Monoclinic CdHg3SSe2Te from first principles

This crystal was modelled from Cd4SSe2Te (I-42m) by replacing 75% of the Cd by Hg in an ordered pattern.

The geometry is from r2SCAN (our DFT code, 500 eV cutoff) under symmetry constraints. Values from the hybrid HSE06 (our DFT code) and PBEsol (our DFT code) follow a separate relaxation.

Computing times, on virtual CPUs of a shared AMD EPYC server
Method | k-points | One run
r2SCAN (our DFT code) | 6×6×6 | 3.4 min on 1 CPU
PBEsol (our DFT code) | 6×6×6 | 2.6 min on 1 CPU
LAK (VASP) | 6×6×6 | not given
HSE06 (our DFT code) | 3×3×3 | 73 s on 2 CPUs
One run is the wall time to compute the 8-atom cell from scratch, at fixed geometry with those k-points, plus any analysis of its bands, orbitals and charges, which differs between methods. Semilocal runs correct the energies, forces and stresses of HSE06 (our DFT code) for a coarse k-mesh, and a single run's time leaves them out.

Spin-orbit coupling is left out of the properties listed below, though the crystal holds Hg and Te. The formation energy's elemental references include the S8 molecule. The HSE06 k-mesh is coarse, which can put its gap about 0.1 eV off.

data_CdHg3SSe2Te
_symmetry_space_group_name_H-M 'Cm'
_symmetry_Int_Tables_number 8
_cell_length_a 8.785
_cell_length_b 8.779
_cell_length_c 7.586
_cell_angle_alpha 90
_cell_angle_beta 125.31
_cell_angle_gamma 90
loop_
_atom_site_label
_atom_site_fract_x
_atom_site_fract_y
_atom_site_fract_z
S1 0.4992 0 0.0006
Se1 0.4975 0.2495 0.4985
Hg1 0.3708 0.2343 0.748
Hg2 0.8592 0 0.2474
Cd1 0.4001 0 0.2568
Te1 0.0049 0 0.0021

Property | Method and value
Band gap (eV) | r2SCAN gives 0.00, HSE06 gives 0.32, PBEsol gives 0.00
Formation energy (eV/atom) | r2SCAN gives −0.347, HSE06 gives −0.389, PBEsol gives −0.268
Volume per atom (Å³) | r2SCAN gives 29.84, HSE06 gives 29.76, PBEsol gives 29.05
Bulk modulus (GPa) | PBEsol gives 51
Harmonic-mean electron mass (m_e) | HSE06 gives 0.031

It has no band gap in r2SCAN.

At 0 K, r2SCAN finds no imaginary vibration at the zone centre. Its r2SCAN energy of mixing from Cd4SSe2Te and Hg4SSe2Te in the I-42m structure is +3 meV/atom.